Relaxed structures: W2N3

In W2N3, one N atom in 24 (3-fold site) was replaced by F or Br. All runs used one cell of 40 atoms, in which the atoms and the lattice relaxed.

W2N3 (P63/mmc), relaxed in r2SCAN+D3(BJ)+SOC:
{"group": "P6_3/mmc", "cell": {"a": 2.888, "c": 15.38}, "sites": [["N", "2d", "1/3", "2/3", 0.75], ["N", "4f", "1/3", "2/3", 0.5833], ["W", "4f", "1/3", "2/3", 0.1552]]}

F substituting for N (3-fold site) in W2N3 (P63/mmc), 1 in 24, relaxed in r2SCAN+D3(BJ):
{"group": "P3m1", "cell": {"a": 5.771, "c": 15.478}, "sites": [["F", "1a", 0, 0, 0.0717], ["N", "1a", 0, 0, 0.2439], ["N", "1a", 0, 0, 0.4156], ["N", "1c", "2/3", "1/3", 0.5839], ["N", "1c", "2/3", "1/3", 0.7496], ["N", "1c", "2/3", "1/3", 0.9156], ["N", "3d", 0, 0.5, 0.0851], ["N", "3d", 0.0007, 0.5003, 0.4175], ["N", "3d", 0.0039, 0.502, 0.2502], ["N", "3d", 0.1666, 0.3332, 0.9158], ["N", "3d", 0.1666, 0.3333, 0.5838], ["N", "3d", 0.1667, 0.3335, 0.7497], ["W", "1a", 0, 0, 0.6553], ["W", "1a", 0, 0, 0.8434], ["W", "1c", "2/3", "1/3", 0.1592], ["W", "1c", "2/3", "1/3", 0.3511], ["W", "3d", 0, 0.5, 0.6555], ["W", "3d", 0, 0.5, 0.844], ["W", "3d", 0.166, 0.3321, 0.344], ["W", "3d", 0.1731, 0.3462, 0.1578]]}

F substituting for N (3-fold site) in W2N3 (P63/mmc), 1 in 24, relaxed in rVV10:
{"group": "P3m1", "cell": {"a": 5.864, "c": 15.563}, "sites": [["F", "1a", 0, 0, 0.0694], ["N", "1a", 0, 0, 0.2429], ["N", "1a", 0, 0, 0.4163], ["N", "1c", "2/3", "1/3", 0.5828], ["N", "1c", "2/3", "1/3", 0.7497], ["N", "1c", "2/3", "1/3", 0.9169], ["N", "3d", 0.0016, 0.5008, 0.4187], ["N", "3d", 0.0043, 0.5021, 0.2502], ["N", "3d", 0.1666, 0.3332, 0.9172], ["N", "3d", 0.1666, 0.3333, 0.5827], ["N", "3d", 0.1667, 0.3335, 0.7499], ["N", "3d", 0.5002, 0.0004, 0.0839], ["W", "1a", 0, 0, 0.6544], ["W", "1a", 0, 0, 0.8445], ["W", "1c", "2/3", "1/3", 0.1583], ["W", "1c", "2/3", "1/3", 0.3539], ["W", "3d", 0, 0.5, 0.8452], ["W", "3d", 0.1659, 0.3318, 0.3446], ["W", "3d", 0.1734, 0.3468, 0.1566], ["W", "3d", 0.5, 0, 0.6547]]}

F substituting for N (3-fold site) in W2N3 (P63/mmc), 1 in 24, relaxed in r2SCAN+D3(BJ)+SOC:
{"group": "P3m1", "cell": {"a": 5.77, "c": 15.477}, "sites": [["F", "1a", 0, 0, 0.0717], ["N", "1a", 0, 0, 0.2437], ["N", "1a", 0, 0, 0.4154], ["N", "1c", "2/3", "1/3", 0.5841], ["N", "1c", "2/3", "1/3", 0.7497], ["N", "1c", "2/3", "1/3", 0.9156], ["N", "3d", 0.0001, 0.5001, 0.0852], ["N", "3d", 0.0007, 0.5004, 0.4174], ["N", "3d", 0.0038, 0.5019, 0.2502], ["N", "3d", 0.1666, 0.3332, 0.9157], ["N", "3d", 0.1666, 0.3333, 0.584], ["N", "3d", 0.1667, 0.3335, 0.7498], ["W", "1a", 0, 0, 0.6554], ["W", "1a", 0, 0, 0.8435], ["W", "1c", "2/3", "1/3", 0.159], ["W", "1c", "2/3", "1/3", 0.3508], ["W", "3d", 0, 0.5, 0.6556], ["W", "3d", 0, 0.5, 0.844], ["W", "3d", 0.1661, 0.3322, 0.344], ["W", "3d", 0.1731, 0.3461, 0.1578]]}

F substituting for N (3-fold site) in W2N3 (P63/mmc), 1 in 24, relaxed in HSE06+D3(BJ):
{"group": "P3m1", "cell": {"a": 5.719, "c": 15.163}, "sites": [["F", "1a", 0, 0, 0.0695], ["N", "1a", 0, 0, 0.2444], ["N", "1a", 0, 0, 0.4185], ["N", "1c", "2/3", "1/3", 0.5814], ["N", "1c", "2/3", "1/3", 0.7496], ["N", "1c", "2/3", "1/3", 0.9181], ["N", "3d", 0.0001, 0.5001, 0.42], ["N", "3d", 0.0003, 0.5001, 0.0826], ["N", "3d", 0.0042, 0.5021, 0.2502], ["N", "3d", 0.1666, 0.3332, 0.9183], ["N", "3d", 0.1667, 0.3333, 0.5813], ["N", "3d", 0.1668, 0.3335, 0.7497], ["W", "1a", 0, 0, 0.654], ["W", "1a", 0, 0, 0.8445], ["W", "1c", "2/3", "1/3", 0.158], ["W", "1c", "2/3", "1/3", 0.3511], ["W", "3d", 0, 0.5, 0.8452], ["W", "3d", 0.1661, 0.3322, 0.3454], ["W", "3d", 0.1727, 0.3455, 0.1565], ["W", "3d", 0.5, 0, 0.6544]]}

Br substituting for N (3-fold site) in W2N3 (P63/mmc), 1 in 24, relaxed in r2SCAN+D3(BJ):
{"group": "P3m1", "cell": {"a": 5.78, "c": 16.093}, "sites": [["Br", "1a", 0, 0, 0.0522], ["N", "1a", 0, 0, 0.255], ["N", "1a", 0, 0, 0.4197], ["N", "1c", "2/3", "1/3", 0.5816], ["N", "1c", "2/3", "1/3", 0.7412], ["N", "1c", "2/3", "1/3", 0.9012], ["N", "3d", 0.001, 0.5005, 0.4215], ["N", "3d", 0.0013, 0.5007, 0.2613], ["N", "3d", 0.166, 0.3319, 0.9008], ["N", "3d", 0.1667, 0.3334, 0.5815], ["N", "3d", 0.1671, 0.3343, 0.7411], ["N", "3d", 0.5014, 0.0028, 0.1024], ["W", "1a", 0, 0, 0.6498], ["W", "1a", 0, 0, 0.8296], ["W", "1c", "2/3", "1/3", 0.1722], ["W", "1c", "2/3", "1/3", 0.3559], ["W", "3d", 0.1662, 0.3325, 0.3513], ["W", "3d", 0.1722, 0.3444, 0.1717], ["W", "3d", 0.5, 0.0001, 0.6505], ["W", "3d", 0.5001, 0.0001, 0.8318]]}

Br substituting for N (3-fold site) in W2N3 (P63/mmc), 1 in 24, relaxed in rVV10:
{"group": "P3m1", "cell": {"a": 5.871, "c": 16.199}, "sites": [["Br", "1a", 0, 0, 0.0501], ["N", "1a", 0, 0, 0.2546], ["N", "1a", 0, 0, 0.4208], ["N", "1c", "2/3", "1/3", 0.5804], ["N", "1c", "2/3", "1/3", 0.741], ["N", "1c", "2/3", "1/3", 0.9021], ["N", "3d", 0.0014, 0.5007, 0.4228], ["N", "3d", 0.0014, 0.5007, 0.2617], ["N", "3d", 0.1659, 0.3318, 0.9016], ["N", "3d", 0.1667, 0.3335, 0.5802], ["N", "3d", 0.1672, 0.3345, 0.7409], ["N", "3d", 0.5015, 0.0029, 0.1016], ["W", "1a", 0, 0, 0.6483], ["W", "1a", 0, 0, 0.8297], ["W", "1c", "2/3", "1/3", 0.1716], ["W", "1c", "2/3", "1/3", 0.3579], ["W", "3d", 0.1662, 0.3324, 0.3524], ["W", "3d", 0.1723, 0.3446, 0.1712], ["W", "3d", 0.5, 0.0001, 0.8326], ["W", "3d", 0.5001, 0.0001, 0.6494]]}

Br substituting for N (3-fold site) in W2N3 (P63/mmc), 1 in 24, relaxed in r2SCAN+D3(BJ)+SOC:
{"group": "P3m1", "cell": {"a": 5.779, "c": 16.092}, "sites": [["Br", "1a", 0, 0, 0.0522], ["N", "1a", 0, 0, 0.2549], ["N", "1a", 0, 0, 0.4196], ["N", "1c", "2/3", "1/3", 0.5817], ["N", "1c", "2/3", "1/3", 0.7412], ["N", "1c", "2/3", "1/3", 0.9011], ["N", "3d", 0.001, 0.5005, 0.4214], ["N", "3d", 0.0013, 0.5006, 0.2613], ["N", "3d", 0.166, 0.332, 0.9007], ["N", "3d", 0.1667, 0.3334, 0.5816], ["N", "3d", 0.1671, 0.3343, 0.7411], ["N", "3d", 0.5013, 0.0026, 0.1025], ["W", "1a", 0, 0, 0.6498], ["W", "1a", 0, 0, 0.8296], ["W", "1c", "2/3", "1/3", 0.1721], ["W", "1c", "2/3", "1/3", 0.3559], ["W", "3d", 0.1663, 0.3326, 0.3514], ["W", "3d", 0.1722, 0.3444, 0.1717], ["W", "3d", 0.5, 0, 0.6505], ["W", "3d", 0.5001, 0.0001, 0.8318]]}

Br substituting for N (3-fold site) in W2N3 (P63/mmc), 1 in 24, relaxed in HSE06+D3(BJ):
{"group": "P3m1", "cell": {"a": 5.728, "c": 15.676}, "sites": [["Br", "1a", 0, 0, 0.0491], ["N", "1a", 0, 0, 0.2544], ["N", "1a", 0, 0, 0.4221], ["N", "1c", "2/3", "1/3", 0.5795], ["N", "1c", "2/3", "1/3", 0.7424], ["N", "1c", "2/3", "1/3", 0.9061], ["N", "3d", 0.0006, 0.5003, 0.4235], ["N", "3d", 0.0009, 0.5005, 0.2599], ["N", "3d", 0.1656, 0.3312, 0.9055], ["N", "3d", 0.1667, 0.3333, 0.5793], ["N", "3d", 0.1674, 0.3348, 0.7423], ["N", "3d", 0.5013, 0.0025, 0.0974], ["W", "1a", 0, 0, 0.6488], ["W", "1a", 0, 0, 0.8317], ["W", "1c", "2/3", "1/3", 0.1689], ["W", "1c", "2/3", "1/3", 0.3556], ["W", "3d", 0.1663, 0.3326, 0.3519], ["W", "3d", 0.1719, 0.3438, 0.1689], ["W", "3d", 0.5, 0.0001, 0.6501], ["W", "3d", 0.5001, 0.0002, 0.8349]]}
